Relaxed structures: Au3Ni4

In Au3Ni4, the spins of the Ni atoms were started parallel, alternating in sign from one plane of Ni to the next, or absent. The atoms, the lattice and the sizes of the moments relaxed in each state.

Au3Ni4 (C2/m), spins ferromagnetic, relaxed in r2SCAN (VASP):
{"group": "C2/m", "cell": {"a": 8.189, "b": 3.889, "c": 6.123, "beta": 101.73}, "sites": [["Au", "2a", 0, 0, 0], ["Au", "4i", 0.0826, 0.5, 0.717], ["Ni", "4i", 0.1473, 0, 0.4434], ["Ni", "4i", 0.2116, 0.5, 0.1606]]}

Au3Ni4 (C2/m), spins ferromagnetic, relaxed in PBEsol (VASP):
{"group": "C2/m", "cell": {"a": 8.149, "b": 3.837, "c": 6.042, "beta": 100.95}, "sites": [["Au", "2a", 0, 0, 0], ["Au", "4i", 0.0825, 0.5, 0.7153], ["Ni", "4i", 0.1451, 0, 0.4385], ["Ni", "4i", 0.211, 0.5, 0.1566]]}

Au3Ni4 (C2/m), spins alternating (010) planes, relaxed in r2SCAN (VASP):
{"group": "C2/m", "cell": {"a": 8.129, "b": 3.931, "c": 6.076, "beta": 101.83}, "sites": [["Au", "2a", 0, 0, 0], ["Au", "4i", 0.0844, 0.5, 0.7176], ["Ni", "4i", 0.1442, 0, 0.443], ["Ni", "4i", 0.2108, 0.5, 0.1628]]}

Au3Ni4 (C2/m), spins alternating (010) planes, relaxed in PBEsol (VASP):
{"group": "C2/m", "cell": {"a": 8.112, "b": 3.841, "c": 6.058, "beta": 101.25}, "sites": [["Au", "2a", 0, 0, 0], ["Au", "4i", 0.0825, 0.5, 0.7155], ["Ni", "4i", 0.1448, 0, 0.4387], ["Ni", "4i", 0.2109, 0.5, 0.1563]]}

Au3Ni4 (C2/m), no spin, relaxed in r2SCAN (VASP):
{"group": "C2/m", "cell": {"a": 8.135, "b": 3.888, "c": 6.099, "beta": 101.59}, "sites": [["Au", "2a", 0, 0, 0], ["Au", "4i", 0.0836, 0.5, 0.7163], ["Ni", "4i", 0.1446, 0, 0.4398], ["Ni", "4i", 0.2104, 0.5, 0.1584]]}

Au3Ni4 (C2/m), no spin, relaxed in PBEsol (VASP):
{"group": "C2/m", "cell": {"a": 8.122, "b": 3.842, "c": 6.046, "beta": 101.11}, "sites": [["Au", "2a", 0, 0, 0], ["Au", "4i", 0.0827, 0.5, 0.7154], ["Ni", "4i", 0.1447, 0, 0.4384], ["Ni", "4i", 0.2108, 0.5, 0.1565]]}
